Relaxed structures: Zr2Fe3Ge

A uniaxial stress strained Zr2Fe3Ge along [0001]. Positive strain is tensile. Indices refer to the conventional cell of the ordered crystal (P63/mmc). The atoms and the rest of the lattice relaxed, so that the only stress is the imposed one.

Zr2Fe3Ge (P63/mmc), +1% uniaxial strain along [0001], spin-polarized, relaxed in PBE (Quantum ESPRESSO):
{"group": "P6_3/mmc", "cell": {"a": 5.003, "c": 8.274}, "sites": [["Fe", "6h", 0.1725, 0.3449, 0.75], ["Ge", "2a", 0, 0, 0], ["Zr", "4f", "1/3", "2/3", 0.0662]]}

Zr2Fe3Ge (P63/mmc), +2% uniaxial strain along [0001], spin-polarized, relaxed in PBE (Quantum ESPRESSO):
{"group": "P6_3/mmc", "cell": {"a": 4.993, "c": 8.355}, "sites": [["Fe", "6h", 0.1722, 0.3444, 0.75], ["Ge", "2a", 0, 0, 0], ["Zr", "4f", "1/3", "2/3", 0.0668]]}

Zr2Fe3Ge (P63/mmc), +3% uniaxial strain along [0001], spin-polarized, relaxed in PBE (Quantum ESPRESSO):
{"group": "P6_3/mmc", "cell": {"a": 4.984, "c": 8.437}, "sites": [["Fe", "6h", 0.1719, 0.3439, 0.75], ["Ge", "2a", 0, 0, 0], ["Zr", "4f", "1/3", "2/3", 0.0675]]}

Zr2Fe3Ge (P63/mmc), +3% uniaxial strain along [0001], other dimensions held, spin-polarized, relaxed in PBE (Quantum ESPRESSO):
{"group": "P6_3/mmc", "cell": {"a": 5.013, "c": 8.437}, "sites": [["Fe", "6h", 0.1722, 0.3443, 0.75], ["Ge", "2a", 0, 0, 0], ["Zr", "4f", "1/3", "2/3", 0.0671]]}
